Relaxed structures: MgCu5S5Se

Biaxial strain was applied to MgCu5S5Se in the (0001) plane. Positive strain is tensile. Indices refer to the conventional cell of the ordered crystal (P3m1). The atoms and the rest of the lattice relaxed, so that the only stress is the imposed one.

MgCu5S5Se (P3m1), relaxed in MS-PBEl (VASP):
{"group": "P3m1", "cell": {"a": 3.76, "c": 18.43}, "sites": [["Cu", "1a", 0, 0, 0.3387], ["Cu", "1b", "1/3", "2/3", 0.0021], ["Cu", "1b", "1/3", "2/3", 0.4965], ["Cu", "1c", "2/3", "1/3", 0.1819], ["Cu", "1c", "2/3", "1/3", 0.6562], ["Mg", "1a", 0, 0, 0.8261], ["S", "1a", 0, 0, 0.216], ["S", "1a", 0, 0, 0.692], ["S", "1b", "1/3", "2/3", 0.3745], ["S", "1b", "1/3", "2/3", 0.8798], ["S", "1c", "2/3", "1/3", 0.5325], ["Se", "1c", "2/3", "1/3", 0.0536]]}

MgCu5S5Se (P3m1), -1.5% biaxial strain in the (0001) plane, relaxed in r2SCAN (VASP):
{"group": "P3m1", "cell": {"a": 3.681, "c": 18.644}, "sites": [["Cu", "1a", 0, 0, 0.3382], ["Cu", "1b", "1/3", "2/3", 0.4964], ["Cu", "1b", "1/3", "2/3", 0.999], ["Cu", "1c", "2/3", "1/3", 0.1809], ["Cu", "1c", "2/3", "1/3", 0.6559], ["Mg", "1a", 0, 0, 0.8244], ["S", "1a", 0, 0, 0.2179], ["S", "1a", 0, 0, 0.6933], ["S", "1b", "1/3", "2/3", 0.3762], ["S", "1b", "1/3", "2/3", 0.8795], ["S", "1c", "2/3", "1/3", 0.5344], ["Se", "1c", "2/3", "1/3", 0.0539]]}

MgCu5S5Se (P3m1), -1.5% biaxial strain in the (0001) plane, relaxed in PBEsol (VASP):
{"group": "P3m1", "cell": {"a": 3.655, "c": 18.561}, "sites": [["Cu", "1a", 0, 0, 0.3384], ["Cu", "1b", "1/3", "2/3", 0.496], ["Cu", "1b", "1/3", "2/3", 0.9995], ["Cu", "1c", "2/3", "1/3", 0.1816], ["Cu", "1c", "2/3", "1/3", 0.655], ["Mg", "1a", 0, 0, 0.8233], ["S", "1a", 0, 0, 0.2184], ["S", "1a", 0, 0, 0.6918], ["S", "1b", "1/3", "2/3", 0.3761], ["S", "1b", "1/3", "2/3", 0.8808], ["S", "1c", "2/3", "1/3", 0.5339], ["Se", "1c", "2/3", "1/3", 0.055]]}

MgCu5S5Se (P3m1), -1.5% biaxial strain in the (0001) plane, relaxed in MS-PBEl (VASP):
{"group": "P3m1", "cell": {"a": 3.704, "c": 18.721}, "sites": [["Cu", "1a", 0, 0, 0.3393], ["Cu", "1b", "1/3", "2/3", 0.497], ["Cu", "1b", "1/3", "2/3", 0.999], ["Cu", "1c", "2/3", "1/3", 0.1804], ["Cu", "1c", "2/3", "1/3", 0.6553], ["Mg", "1a", 0, 0, 0.8243], ["S", "1a", 0, 0, 0.2183], ["S", "1a", 0, 0, 0.6929], ["S", "1b", "1/3", "2/3", 0.3766], ["S", "1b", "1/3", "2/3", 0.8792], ["S", "1c", "2/3", "1/3", 0.5341], ["Se", "1c", "2/3", "1/3", 0.0537]]}

MgCu5S5Se (P3m1), -0.75% biaxial strain in the (0001) plane, relaxed in r2SCAN (VASP):
{"group": "P3m1", "cell": {"a": 3.709, "c": 18.491}, "sites": [["Cu", "1a", 0, 0, 0.3385], ["Cu", "1b", "1/3", "2/3", 0.4967], ["Cu", "1b", "1/3", "2/3", 0.9999], ["Cu", "1c", "2/3", "1/3", 0.1816], ["Cu", "1c", "2/3", "1/3", 0.6564], ["Mg", "1a", 0, 0, 0.8248], ["S", "1a", 0, 0, 0.2172], ["S", "1a", 0, 0, 0.6925], ["S", "1b", "1/3", "2/3", 0.3756], ["S", "1b", "1/3", "2/3", 0.8792], ["S", "1c", "2/3", "1/3", 0.5338], ["Se", "1c", "2/3", "1/3", 0.0537]]}

MgCu5S5Se (P3m1), -0.75% biaxial strain in the (0001) plane, relaxed in PBEsol (VASP):
{"group": "P3m1", "cell": {"a": 3.683, "c": 18.401}, "sites": [["Cu", "1a", 0, 0, 0.3388], ["Cu", "1b", "1/3", "2/3", 0.0003], ["Cu", "1b", "1/3", "2/3", 0.4964], ["Cu", "1c", "2/3", "1/3", 0.1826], ["Cu", "1c", "2/3", "1/3", 0.6555], ["Mg", "1a", 0, 0, 0.8237], ["S", "1a", 0, 0, 0.2177], ["S", "1a", 0, 0, 0.6909], ["S", "1b", "1/3", "2/3", 0.3755], ["S", "1b", "1/3", "2/3", 0.8805], ["S", "1c", "2/3", "1/3", 0.5332], ["Se", "1c", "2/3", "1/3", 0.0549]]}

MgCu5S5Se (P3m1), -0.75% biaxial strain in the (0001) plane, relaxed in MS-PBEl (VASP):
{"group": "P3m1", "cell": {"a": 3.732, "c": 18.575}, "sites": [["Cu", "1a", 0, 0, 0.3389], ["Cu", "1b", "1/3", "2/3", 0.0003], ["Cu", "1b", "1/3", "2/3", 0.4969], ["Cu", "1c", "2/3", "1/3", 0.1811], ["Cu", "1c", "2/3", "1/3", 0.656], ["Mg", "1a", 0, 0, 0.8251], ["S", "1a", 0, 0, 0.2172], ["S", "1a", 0, 0, 0.6925], ["S", "1b", "1/3", "2/3", 0.3757], ["S", "1b", "1/3", "2/3", 0.8793], ["S", "1c", "2/3", "1/3", 0.5335], ["Se", "1c", "2/3", "1/3", 0.0536]]}

MgCu5S5Se (P3m1), +0.75% biaxial strain in the (0001) plane, relaxed in r2SCAN (VASP):
{"group": "P3m1", "cell": {"a": 3.765, "c": 18.209}, "sites": [["Cu", "1a", 0, 0, 0.3394], ["Cu", "1b", "1/3", "2/3", 0.0015], ["Cu", "1b", "1/3", "2/3", 0.4973], ["Cu", "1c", "2/3", "1/3", 0.1834], ["Cu", "1c", "2/3", "1/3", 0.657], ["Mg", "1a", 0, 0, 0.8257], ["S", "1a", 0, 0, 0.2159], ["S", "1a", 0, 0, 0.6912], ["S", "1b", "1/3", "2/3", 0.3745], ["S", "1b", "1/3", "2/3", 0.8786], ["S", "1c", "2/3", "1/3", 0.5324], ["Se", "1c", "2/3", "1/3", 0.0531]]}

MgCu5S5Se (P3m1), +0.75% biaxial strain in the (0001) plane, relaxed in PBEsol (VASP):
{"group": "P3m1", "cell": {"a": 3.739, "c": 18.098}, "sites": [["Cu", "1a", 0, 0, 0.3396], ["Cu", "1b", "1/3", "2/3", 0.002], ["Cu", "1b", "1/3", "2/3", 0.4971], ["Cu", "1c", "2/3", "1/3", 0.1844], ["Cu", "1c", "2/3", "1/3", 0.6565], ["Mg", "1a", 0, 0, 0.8246], ["S", "1a", 0, 0, 0.2161], ["S", "1a", 0, 0, 0.6894], ["S", "1b", "1/3", "2/3", 0.3743], ["S", "1b", "1/3", "2/3", 0.8798], ["S", "1c", "2/3", "1/3", 0.5319], ["Se", "1c", "2/3", "1/3", 0.0543]]}

MgCu5S5Se (P3m1), +1.5% biaxial strain in the (0001) plane, relaxed in r2SCAN (VASP):
{"group": "P3m1", "cell": {"a": 3.793, "c": 18.077}, "sites": [["Cu", "1a", 0, 0, 0.3397], ["Cu", "1b", "1/3", "2/3", 0.0022], ["Cu", "1b", "1/3", "2/3", 0.4978], ["Cu", "1c", "2/3", "1/3", 0.1838], ["Cu", "1c", "2/3", "1/3", 0.6577], ["Mg", "1a", 0, 0, 0.8263], ["S", "1a", 0, 0, 0.2151], ["S", "1a", 0, 0, 0.6907], ["S", "1b", "1/3", "2/3", 0.374], ["S", "1b", "1/3", "2/3", 0.8783], ["S", "1c", "2/3", "1/3", 0.532], ["Se", "1c", "2/3", "1/3", 0.0525]]}

MgCu5S5Se (P3m1), +1.5% biaxial strain in the (0001) plane, relaxed in PBEsol (VASP):
{"group": "P3m1", "cell": {"a": 3.766, "c": 17.961}, "sites": [["Cu", "1a", 0, 0, 0.34], ["Cu", "1b", "1/3", "2/3", 0.0028], ["Cu", "1b", "1/3", "2/3", 0.4975], ["Cu", "1c", "2/3", "1/3", 0.1849], ["Cu", "1c", "2/3", "1/3", 0.6571], ["Mg", "1a", 0, 0, 0.8251], ["S", "1a", 0, 0, 0.2153], ["S", "1a", 0, 0, 0.6889], ["S", "1b", "1/3", "2/3", 0.3737], ["S", "1b", "1/3", "2/3", 0.8795], ["S", "1c", "2/3", "1/3", 0.5314], ["Se", "1c", "2/3", "1/3", 0.0537]]}

MgCu5S5Se (P3m1), +1.5% biaxial strain in the (0001) plane, relaxed in MS-PBEl (VASP):
{"group": "P3m1", "cell": {"a": 3.817, "c": 18.167}, "sites": [["Cu", "1a", 0, 0, 0.3391], ["Cu", "1b", "1/3", "2/3", 0.0027], ["Cu", "1b", "1/3", "2/3", 0.4983], ["Cu", "1c", "2/3", "1/3", 0.1842], ["Cu", "1c", "2/3", "1/3", 0.6569], ["Mg", "1a", 0, 0, 0.8266], ["S", "1a", 0, 0, 0.2147], ["S", "1a", 0, 0, 0.6906], ["S", "1b", "1/3", "2/3", 0.3741], ["S", "1b", "1/3", "2/3", 0.8785], ["S", "1c", "2/3", "1/3", 0.5315], ["Se", "1c", "2/3", "1/3", 0.0528]]}

MgCu5S5Se (P3m1), +1.5% biaxial strain in the (0001) plane, other dimensions held, relaxed in r2SCAN (VASP):
{"group": "P3m1", "cell": {"a": 3.793, "c": 18.349}, "sites": [["Cu", "1a", 0, 0, 0.3391], ["Cu", "1b", "1/3", "2/3", 0.0016], ["Cu", "1b", "1/3", "2/3", 0.4972], ["Cu", "1c", "2/3", "1/3", 0.183], ["Cu", "1c", "2/3", "1/3", 0.657], ["Mg", "1a", 0, 0, 0.8263], ["S", "1a", 0, 0, 0.2158], ["S", "1a", 0, 0, 0.6915], ["S", "1b", "1/3", "2/3", 0.3745], ["S", "1b", "1/3", "2/3", 0.8787], ["S", "1c", "2/3", "1/3", 0.5325], ["Se", "1c", "2/3", "1/3", 0.0529]]}

MgCu5S5Se (P3m1), +1.5% biaxial strain in the (0001) plane, other dimensions held, relaxed in PBEsol (VASP):
{"group": "P3m1", "cell": {"a": 3.766, "c": 18.246}, "sites": [["Cu", "1a", 0, 0, 0.3395], ["Cu", "1b", "1/3", "2/3", 0.0021], ["Cu", "1b", "1/3", "2/3", 0.4968], ["Cu", "1c", "2/3", "1/3", 0.1842], ["Cu", "1c", "2/3", "1/3", 0.6562], ["Mg", "1a", 0, 0, 0.8251], ["S", "1a", 0, 0, 0.2162], ["S", "1a", 0, 0, 0.6896], ["S", "1b", "1/3", "2/3", 0.3743], ["S", "1b", "1/3", "2/3", 0.88], ["S", "1c", "2/3", "1/3", 0.5318], ["Se", "1c", "2/3", "1/3", 0.0542]]}

MgCu5S5Se (P3m1), +1.5% biaxial strain in the (0001) plane, other dimensions held, relaxed in MS-PBEl (VASP):
{"group": "P3m1", "cell": {"a": 3.817, "c": 18.424}, "sites": [["Cu", "1a", 0, 0, 0.339], ["Cu", "1b", "1/3", "2/3", 0.0023], ["Cu", "1b", "1/3", "2/3", 0.4979], ["Cu", "1c", "2/3", "1/3", 0.1818], ["Cu", "1c", "2/3", "1/3", 0.6568], ["Mg", "1a", 0, 0, 0.8268], ["S", "1a", 0, 0, 0.2153], ["S", "1a", 0, 0, 0.6915], ["S", "1b", "1/3", "2/3", 0.3748], ["S", "1b", "1/3", "2/3", 0.879], ["S", "1c", "2/3", "1/3", 0.5324], ["Se", "1c", "2/3", "1/3", 0.0525]]}
